Cubic Mo2PtNiSi2 from first principles

Mo2PtNiSi2 was modelled from Mo2RuNiSi2 (R3m; itself made from NiSi2 by substitution) by rearranging the Ni and Ru atoms into a pattern of space group F-43m, then replacing Ru by Pt.

Method
The geometry is from r2SCAN (VASP, 450 eV cutoff) under symmetry constraints. Values from PBEsol (VASP) and the machine-learned potential PET-OMat-S follow a separate relaxation.

Computing times, on virtual CPUs of a shared Intel Xeon server
Method | k-points | One run
r2SCAN (VASP) | 5×5×5 | not given
r2SCAN (GPAW) | 5×5×5 | 2 h on 8 CPUs
PBEsol (VASP) | 5×5×5 | not given
PET-OMat-S | n/a | under 1 s on 1 CPU
PBEsol+DMFT (w2dynamics) | 6×6×6 | not given
One run is the wall time to compute the 24-atom cell from scratch, at fixed geometry with those k-points, plus any analysis of its bands, orbitals and charges, which differs between methods. DMFT's k-points and times are for primitive cells, which can have fewer atoms, and one run covers its bands and all the iterations of its loop.

A machine-learned potential finds that this structure, once disturbed, distorts and gains at least 275 meV per atom. r2SCAN tends to overstate a metal's moments. The density of states is a broadened average over interpolated bands, and can be 20% or more from the value at the Fermi level itself. The spins were started parallel, and another order may lie lower.

Structure
data_Mo2PtNiSi2
_symmetry_space_group_name_H-M 'F-43m'
_symmetry_Int_Tables_number 216
_cell_length_a 11.473
_cell_length_b 11.473
_cell_length_c 11.473
_cell_angle_alpha 90
_cell_angle_beta 90
_cell_angle_gamma 90
loop_
_atom_site_label
_atom_site_fract_x
_atom_site_fract_y
_atom_site_fract_z
Si1 0.0058 0.25 0.25
Si2 0 0 0.5
Si3 0 0 0
Ni1 0.1355 0.1355 0.1355
Pt1 0.1233 0.1233 0.6233
Mo1 0 0 0.2247
Mo2 0.25 0.25 0.25
Mo3 0.25 0.25 0.75

Properties
Method | Formation energy (eV/atom) | Spin moment per atom (μB) | Volume per atom (Å³) | Density of states within 0.4 eV of E_F (states/eV per atom)
r2SCAN | −0.032 | 0.42 | 15.73 | 0.65
PBEsol | −0.020 | 0.15 | 15.38 | 1.03
PET-OMat-S | 0.040 | n/a | 15.89 | n/a

It has no band gap in r2SCAN, and the states at the Fermi level are mainly Mo d. Dynamical mean-field theory (PBEsol+DMFT in w2dynamics; U = 3.2 eV and J = 0.53 eV on Mo d; U = 8.5 eV and J = 0.93 eV on Ni d) describes the paramagnet at 600 K. Such results depend on U and J. The paramagnet is a Fermi liquid. It has a mass enhancement of 1.3 and no large unscreened d moment.

Stability
At 0 K, PET-OMat-S finds it unstable, with imaginary vibration at the zone centre (down to 34i cm⁻¹).